Relaxed structures: BiSbO4

One point defect at a time was put into BiSbO4: O vacancy (3-fold site); Bi-on-Sb antisite; Sb-on-Bi antisite. The perfect cell has 36 atoms. Its lattice was held, and the atoms relaxed.

BiSbO4 (C2/c), relaxed in r2SCAN (VASP):
{"group": "C2/c", "cell": {"a": 12.053, "b": 4.92, "c": 5.503, "beta": 105.16}, "sites": [["Bi", "4e", 0, 0.2602, 0.75], ["O", "8f", 0.0962, 0.4073, 0.4614], ["O", "8f", 0.1877, 0.042, 0.1806], ["Sb", "4d", 0.25, 0.25, 0.5]]}

A neutral O vacancy (3-fold site) in BiSbO4 (C2/c), 36-atom cell, relaxed in r2SCAN (VASP):
35
Lattice="4.5792 -2.4599 5.3185 -1.447 4.9198 5.3094 -7.4733 -2.4599 5.3004" pbc="T T T"
O 1.318 0.229 3.633
Bi -1.153 -1.261 4.062
O -3.282 0.228 4.299
O -0.202 2.002 5.097
Sb -4.617 -1.14 5.273
Sb 1.578 1.204 5.345
O -2.769 -1.978 5.525
O -2.622 2.956 5.481
O -5.483 -2.763 6.281
O 0.57 -0.24 6.27
Bi 4.094 -1.223 6.647
Bi -1.794 1.347 6.626
O 1.891 -2.654 6.983
O -4.038 -0.261 7.227
O -6.922 0.37 7.702
O -0.97 -2.004 7.807
O -0.984 2.917 7.814
Sb 0.838 -1.238 7.985
Sb -5.17 1.238 7.96
Sb 0.818 3.667 7.978
O 2.681 -0.45 8.105
O -3.378 -2.958 8.248
O -3.387 2.038 8.202
O -0.131 0.251 8.885
O -6.238 2.607 8.859
Bi -2.823 -1.059 9.046
Bi -8.474 1.182 9.249
O -4.855 0.194 9.694
O 1.118 2.688 9.689
O -1.696 1.97 10.452
Sb 0.123 1.213 10.604
O -4.048 -1.995 10.792
O -0.786 -0.308 11.525
Bi -3.3 1.318 11.945
O -5.607 -0.254 12.348

A neutral O vacancy (3-fold site) in BiSbO4 (C2/c), 36-atom cell, relaxed in PBEsol (VASP):
35
Lattice="4.5307 -2.4681 5.2701 -1.4706 4.9363 5.2946 -7.4718 -2.4681 5.3191" pbc="T T T"
O 1.259 0.243 3.58
Bi -1.162 -1.249 4.051
O -3.268 0.258 4.337
O -0.237 2.007 5.086
Sb -4.628 -1.13 5.272
Sb 1.55 1.205 5.311
O -2.784 -1.981 5.507
O -2.633 2.965 5.461
O 0.503 -0.257 6.211
O -5.533 -2.775 6.255
Bi 4.031 -1.266 6.599
Bi -1.828 1.327 6.603
O 1.873 -2.677 6.976
O -4.046 -0.268 7.223
O -6.947 0.361 7.715
O -1.018 -2.022 7.804
O -1.035 2.924 7.797
Sb 0.771 3.683 7.937
Sb 0.79 -1.236 7.951
O 2.628 -0.442 8.046
Sb -5.196 1.242 7.952
O -3.392 -2.972 8.235
O -3.408 2.044 8.172
O -0.219 0.273 8.814
O -6.295 2.63 8.823
Bi -2.825 -1.06 9.043
Bi -8.478 1.206 9.257
O -4.86 0.212 9.706
O 1.085 2.715 9.673
O -1.759 1.982 10.43
Sb 0.062 1.216 10.558
O -4.072 -2.011 10.76
O -0.882 -0.33 11.442
Bi -3.366 1.301 11.907
O -5.617 -0.261 12.35

A neutral Bi-on-Sb antisite in BiSbO4 (C2/c), 36-atom cell, relaxed in r2SCAN (VASP):
{"group": "P-1", "cell": {"a": 7.382, "b": 7.437, "c": 9.487, "alpha": 89.98, "beta": 67.45, "gamma": 80.02}, "sites": [["Bi", "1c", 0, 0.5, 0], ["Bi", "2i", 0.0744, 0.3332, 0.3402], ["Bi", "2i", 0.2561, 0.9938, 0.996], ["Bi", "2i", 0.4164, 0.6712, 0.6647], ["O", "2i", 0.0272, 0.2479, 0.8852], ["O", "2i", 0.072, 0.3845, 0.5802], ["O", "2i", 0.0765, 0.9387, 0.3129], ["O", "2i", 0.1225, 0.6182, 0.7961], ["O", "2i", 0.2201, 0.7186, 0.5231], ["O", "2i", 0.2636, 0.3862, 0.0303], ["O", "2i", 0.2636, 0.9453, 0.7517], ["O", "2i", 0.3057, 0.0716, 0.4455], ["O", "2i", 0.3642, 0.5984, 0.2183], ["O", "2i", 0.3988, 0.7141, 0.9116], ["O", "2i", 0.4082, 0.2658, 0.6455], ["O", "2i", 0.4493, 0.9522, 0.1398], ["Sb", "1e", 0.5, 0.5, 0], ["Sb", "2i", 0.1668, 0.1629, 0.6646], ["Sb", "2i", 0.3355, 0.8344, 0.3312]]}

A neutral Bi-on-Sb antisite in BiSbO4 (C2/c), 36-atom cell, relaxed in PBEsol (VASP):
{"group": "P-1", "cell": {"a": 7.375, "b": 7.387, "c": 9.498, "alpha": 67.4, "beta": 89.78, "gamma": 80.43}, "sites": [["Bi", "1d", 0.5, 0, 0], ["Bi", "2i", 0.0042, 0.747, 0.0025], ["Bi", "2i", 0.3308, 0.5812, 0.3364], ["Bi", "2i", 0.3316, 0.0783, 0.3385], ["O", "2i", 0.0475, 0.5513, 0.8615], ["O", "2i", 0.0549, 0.7348, 0.2472], ["O", "2i", 0.0551, 0.9238, 0.6875], ["O", "2i", 0.0757, 0.3095, 0.4431], ["O", "2i", 0.244, 0.0242, 0.8874], ["O", "2i", 0.2723, 0.4082, 0.645], ["O", "2i", 0.2813, 0.7803, 0.4751], ["O", "2i", 0.286, 0.6031, 0.0891], ["O", "2i", 0.38, 0.2639, 0.0302], ["O", "2i", 0.3814, 0.879, 0.2047], ["O", "2i", 0.3847, 0.0712, 0.579], ["O", "2i", 0.406, 0.6402, 0.779], ["Sb", "1e", 0.5, 0.5, 0], ["Sb", "2i", 0.1629, 0.167, 0.6647], ["Sb", "2i", 0.1657, 0.6647, 0.6688]]}

A neutral Sb-on-Bi antisite in BiSbO4 (C2/c), 36-atom cell, relaxed in r2SCAN (VASP):
36
Lattice="4.5792 -2.4599 5.3185 -1.447 4.9198 5.3094 -7.4733 -2.4599 5.3004" pbc="T T T"
O 1.268 0.188 3.619
Bi -1.052 -1.29 3.961
O -3.457 0.197 4.341
O -0.231 2.018 5.088
Sb -4.467 -1.233 5.309
Sb 1.557 1.232 5.314
O -2.651 -2.008 5.543
O -2.652 2.938 5.502
O -5.478 -2.668 6.268
O 0.543 -0.213 6.266
Bi -1.815 1.288 6.604
O 1.849 -2.672 7.018
O -4.16 -0.219 6.997
O -6.971 0.437 7.74
O -0.973 -1.99 7.754
O -0.953 2.903 7.769
Sb 0.842 -1.224 7.968
Sb -5.177 1.222 7.95
O -3.367 -2.887 8.13
O 2.642 -0.462 8.17
O -3.372 1.984 8.176
O -0.179 0.208 8.926
O -6.168 2.642 8.943
Bi -2.572 -1.24 9.372
O -4.886 0.169 9.63
O 1.124 2.674 9.671
O -1.691 -2.932 10.408
O -1.7 2.008 10.475
Sb 0.116 1.223 10.63
O -4.126 -2.037 10.812
O -0.845 -0.249 11.56
Bi -3.25 -3.665 11.945
Sb -3.268 1.476 11.981
O -5.653 -0.237 12.325
Sb -6.62 1.223 13.266
Bi -3.965 -1.262 14.548

A neutral Sb-on-Bi antisite in BiSbO4 (C2/c), 36-atom cell, relaxed in PBEsol (VASP):
36
Lattice="4.5307 -2.4681 5.2701 -1.4706 4.9363 5.2946 -7.4718 -2.4681 5.3191" pbc="T T T"
O 1.212 0.207 3.566
Bi -1.073 -1.27 3.952
O -3.433 0.213 4.372
O -0.269 2.028 5.081
Sb -4.478 -1.237 5.311
Sb 1.522 1.238 5.283
O -2.661 -2.019 5.519
O -2.661 2.942 5.482
O -5.52 -2.694 6.241
O 0.476 -0.23 6.207
Bi -7.834 -1.231 6.64
Bi -1.844 1.269 6.59
O 1.833 -2.7 7.008
O -4.151 -0.233 7.021
O -1.021 -2.002 7.742
O -6.998 0.436 7.756
O -1.002 2.909 7.754
Sb 0.796 -1.23 7.928
Sb -5.202 1.228 7.944
O -3.389 -2.895 8.107
O 2.598 -0.463 8.11
O -3.395 1.997 8.148
O -0.258 0.223 8.857
O -6.227 2.673 8.904
Bi -2.608 -1.222 9.342
O -4.889 0.193 9.649
O 1.097 2.699 9.654
O -1.753 -2.939 10.382
O -1.761 2.016 10.447
Sb 0.056 1.226 10.583
O -4.159 -2.046 10.776
O -0.944 -0.265 11.482
Sb -3.319 1.446 11.946
O -5.661 -0.251 12.335
Sb -6.666 1.228 13.247
Bi -4.032 -1.244 14.509
